Relaxed structures: W3MoSi8

In W3MoSi8, one Si atom in 16 (site 4 of 4) was replaced by Al, Ge or As. All runs used one cell of 24 atoms, in which the atoms and the lattice relaxed.

Al substituting for Si (site 4 of 4) in W3MoSi8 (P2/m), 1 in 16, relaxed in PBE (Quantum ESPRESSO):
24
Lattice="4.5682 4.562 0.0221 4.5682 -4.562 0.0221 -4.543 0 -7.9241" pbc="T T T"
Si -1.138 0.013 -7.246
Si 3.431 -0.013 -7.224
Si 0.055 -2.281 -6.572
Si 0.028 2.281 -6.58
W 1.142 0.032 -5.938
W 1.142 4.53 -5.938
Al 2.315 -2.281 -5.258
Si 2.302 2.281 -5.267
Si -1.121 0.007 -4.611
Si 3.448 -0.007 -4.589
W 0.038 2.281 -3.928
W 4.544 2.281 -3.91
Si 1.151 -0.014 -3.302
Si 5.719 0.014 -3.28
Si 2.307 -2.281 -2.617
Si 2.295 2.281 -2.613
W 3.434 -4.559 -1.953
W 3.434 -0.003 -1.953
Si 4.565 -2.281 -1.289
Si 4.566 2.281 -1.291
Si 1.148 0.002 -0.65
Si 5.716 -0.002 -0.628
Mo 2.294 -2.281 0.009
Mo 2.279 2.281 -0.031

Ge substituting for Si (site 4 of 4) in W3MoSi8 (P2/m), 1 in 16, relaxed in PBE (Quantum ESPRESSO):
24
Lattice="4.5593 4.572 0.0111 4.5593 -4.572 0.0111 -4.5151 0 -7.9208" pbc="T T T"
Si -1.115 0.002 -7.265
Si 3.444 -0.002 -7.254
Si 0.032 -2.286 -6.602
Si 0.068 2.286 -6.613
W 1.161 0.018 -5.939
W 1.161 4.554 -5.939
Ge 2.315 -2.286 -5.271
Si 2.297 2.286 -5.272
Si -1.095 -0.025 -4.607
Si 3.465 0.025 -4.596
W 0.042 2.286 -3.941
W 4.568 2.286 -3.932
Si 1.15 0.003 -3.295
Si 5.709 -0.003 -3.284
Si 2.301 -2.286 -2.591
Si 2.299 2.286 -2.62
W 3.43 -4.57 -1.967
W 3.43 -0.002 -1.967
Si 4.561 -2.286 -1.313
Si 4.552 2.286 -1.31
Si 1.152 0.002 -0.649
Si 5.712 -0.002 -0.638
Mo 2.282 -2.286 0.005
Mo 2.276 2.286 -0.015

As substituting for Si (site 4 of 4) in W3MoSi8 (P2/m), 1 in 16, relaxed in PBE (Quantum ESPRESSO):
24
Lattice="4.5643 4.5757 0.0115 4.5643 -4.5757 0.0115 -4.5209 0 -7.9305" pbc="T T T"
Si -1.111 -0.002 -7.279
Si 3.454 0.002 -7.268
Si -0.003 -2.288 -6.63
Si 0.085 2.288 -6.639
W 1.166 0.007 -5.939
W 1.166 4.569 -5.939
As 2.309 -2.288 -5.281
Si 2.293 2.288 -5.272
Si -1.09 -0.049 -4.608
Si 3.475 0.049 -4.597
W 0.025 -2.288 -3.954
W 0.034 2.288 -3.955
Si 1.152 0.014 -3.29
Si 5.716 -0.014 -3.278
Si 2.298 -2.288 -2.568
Si 2.297 2.288 -2.624
W 3.434 -4.574 -1.972
W 3.434 -0.001 -1.972
Si 4.57 -2.288 -1.321
Si 4.554 2.288 -1.314
Si 1.152 0.002 -0.65
Si 5.717 -0.002 -0.639
Mo 2.278 2.288 0
Mo 6.844 2.288 0.018
